Relaxed structures: Sn4Ge9Si3

In Sn4Ge9Si3, every Si atom was replaced by C or Pb. Each began in the structure of Sn4Ge9Si3, and the atoms and the lattice relaxed within its symmetry.

Sn4Ge9Si3 (P3m1), relaxed in PBEsol:
{"group": "P3m1", "cell": {"a": 4.132, "c": 27.115}, "sites": [["Ge", "1a", 0, 0, 0.0434], ["Ge", "1a", 0, 0, 0.2917], ["Ge", "1a", 0, 0, 0.4548], ["Ge", "1a", 0, 0, 0.5455], ["Ge", "1a", 0, 0, 0.7085], ["Ge", "1b", "1/3", "2/3", 0.0719], ["Ge", "1b", "1/3", "2/3", 0.5739], ["Ge", "1c", "2/3", "1/3", 0.4263], ["Ge", "1c", "2/3", "1/3", 0.9286], ["Si", "1a", 0, 0, 0.204], ["Si", "1a", 0, 0, 0.7962], ["Si", "1a", 0, 0, 0.9548], ["Sn", "1b", "1/3", "2/3", 0.1699], ["Sn", "1b", "1/3", "2/3", 0.6719], ["Sn", "1c", "2/3", "1/3", 0.3284], ["Sn", "1c", "2/3", "1/3", 0.8303]]}

Sn4Ge9Si3 (P3m1), relaxed in r2SCAN:
{"group": "P3m1", "cell": {"a": 4.141, "c": 27.156}, "sites": [["Ge", "1a", 0, 0, 0.0434], ["Ge", "1a", 0, 0, 0.2919], ["Ge", "1a", 0, 0, 0.4548], ["Ge", "1a", 0, 0, 0.5454], ["Ge", "1a", 0, 0, 0.7082], ["Ge", "1b", "1/3", "2/3", 0.0721], ["Ge", "1b", "1/3", "2/3", 0.5739], ["Ge", "1c", "2/3", "1/3", 0.4263], ["Ge", "1c", "2/3", "1/3", 0.9283], ["Si", "1a", 0, 0, 0.2042], ["Si", "1a", 0, 0, 0.796], ["Si", "1a", 0, 0, 0.9549], ["Sn", "1b", "1/3", "2/3", 0.1702], ["Sn", "1b", "1/3", "2/3", 0.672], ["Sn", "1c", "2/3", "1/3", 0.3282], ["Sn", "1c", "2/3", "1/3", 0.83]]}

Sn4Ge9C3 (P3m1), relaxed in r2SCAN:
{"group": "P3m1", "cell": {"a": 3.882, "c": 25.922}, "sites": [["C", "1a", 0, 0, 0.1961], ["C", "1a", 0, 0, 0.805], ["C", "1a", 0, 0, 0.9565], ["Ge", "1a", 0, 0, 0.0334], ["Ge", "1a", 0, 0, 0.2723], ["Ge", "1a", 0, 0, 0.4533], ["Ge", "1a", 0, 0, 0.5478], ["Ge", "1a", 0, 0, 0.729], ["Ge", "1b", "1/3", "2/3", 0.0674], ["Ge", "1b", "1/3", "2/3", 0.5814], ["Ge", "1c", "2/3", "1/3", 0.4197], ["Ge", "1c", "2/3", "1/3", 0.9356], ["Sn", "1b", "1/3", "2/3", 0.1695], ["Sn", "1b", "1/3", "2/3", 0.6829], ["Sn", "1c", "2/3", "1/3", 0.3182], ["Sn", "1c", "2/3", "1/3", 0.8319]]}

Sn4Ge9Pb3 (P3m1), unstable to distortion according to a learned potential, relaxed in PBEsol:
{"group": "P3m1", "cell": {"a": 4.29, "c": 28.954}, "sites": [["Ge", "1a", 0, 0, 0.0518], ["Ge", "1a", 0, 0, 0.3083], ["Ge", "1a", 0, 0, 0.4568], ["Ge", "1a", 0, 0, 0.542], ["Ge", "1a", 0, 0, 0.6905], ["Ge", "1b", "1/3", "2/3", 0.0762], ["Ge", "1b", "1/3", "2/3", 0.5665], ["Ge", "1c", "2/3", "1/3", 0.4323], ["Ge", "1c", "2/3", "1/3", 0.9218], ["Pb", "1a", 0, 0, 0.215], ["Pb", "1a", 0, 0, 0.7838], ["Pb", "1a", 0, 0, 0.9574], ["Sn", "1b", "1/3", "2/3", 0.1682], ["Sn", "1b", "1/3", "2/3", 0.6592], ["Sn", "1c", "2/3", "1/3", 0.3396], ["Sn", "1c", "2/3", "1/3", 0.8309]]}

Sn4Ge9Pb3 (P3m1), unstable to distortion according to a learned potential, relaxed in r2SCAN:
{"group": "P3m1", "cell": {"a": 4.317, "c": 28.889}, "sites": [["Ge", "1a", 0, 0, 0.0515], ["Ge", "1a", 0, 0, 0.308], ["Ge", "1a", 0, 0, 0.4569], ["Ge", "1a", 0, 0, 0.5423], ["Ge", "1a", 0, 0, 0.6911], ["Ge", "1b", "1/3", "2/3", 0.0761], ["Ge", "1b", "1/3", "2/3", 0.5669], ["Ge", "1c", "2/3", "1/3", 0.4323], ["Ge", "1c", "2/3", "1/3", 0.9214], ["Pb", "1a", 0, 0, 0.2144], ["Pb", "1a", 0, 0, 0.7847], ["Pb", "1a", 0, 0, 0.9565], ["Sn", "1b", "1/3", "2/3", 0.1687], ["Sn", "1b", "1/3", "2/3", 0.66], ["Sn", "1c", "2/3", "1/3", 0.3391], ["Sn", "1c", "2/3", "1/3", 0.8301]]}
